Monoclinic In3CuSn from first principles

The starting structure is that of In (I4/mmm), with 1/5 of the In replaced by Cu and 1/5 of the In replaced by Sn in one ordered arrangement.

How was it computed?
The geometry is from PBE (VASP, 500 eV cutoff) under symmetry constraints. Values from the machine-learned potential PET-OMat-S follow a separate relaxation.

Computing times, on virtual CPUs of a shared server
Method | k-points | One run
PBE (VASP) | 12×12×3 | 5.1 min on 1 CPU
PET-OMat-S | n/a | under 1 s on 1 CPU
One run is the wall time to compute the 5-atom cell from scratch, at fixed geometry with those k-points, plus any analysis of its bands, orbitals and charges, which differs between methods.

A machine-learned potential finds that this structure, once disturbed, distorts and gains at least 41 meV per atom. The relaxed crystal lies within 0.1 Å of the higher symmetry R3m. In a test of crystals so near a higher symmetry, about one in twenty had stopped over 1 meV per atom short of its minimum. The density of states is a broadened average over interpolated bands, and can be 20% or more from the value at the Fermi level itself.

Where are the atoms?
The crystal is monoclinic (Cm). Its primitive cell in POSCAR format:
In3CuSn
1.0
2.955 -1.722 -0.0564
2.955 1.722 -0.0564
-1.6801 0 11.923
Cu In Sn
1 3 1
Direct
0.599 0.599 0.798
0.985 0.985 0.959
0.2139 0.2139 0.6392
0.8076 0.8076 0.4162
0.3944 0.3944 0.1877

What is known of its stability?
At 0 K, PET-OMat-S finds it unstable, with imaginary vibration in a supercell of 80 atoms (down to 54i cm⁻¹). In PBE it is unstable against its elements.

What does the calculation predict?
Formation energy (eV/atom): PBE gives 0.080, PET-OMat-S gives 0.072
Volume per atom (Å³): PBE gives 24.20, PET-OMat-S gives 23.94
Bulk modulus (GPa): PET-OMat-S gives 48
Density of states at E_F (states/eV per atom): PBE gives 0.42

It has no band gap in PBE. Local-orbital LDA in the program SIESTA disagrees on the volume per atom, giving 22.13 Å³.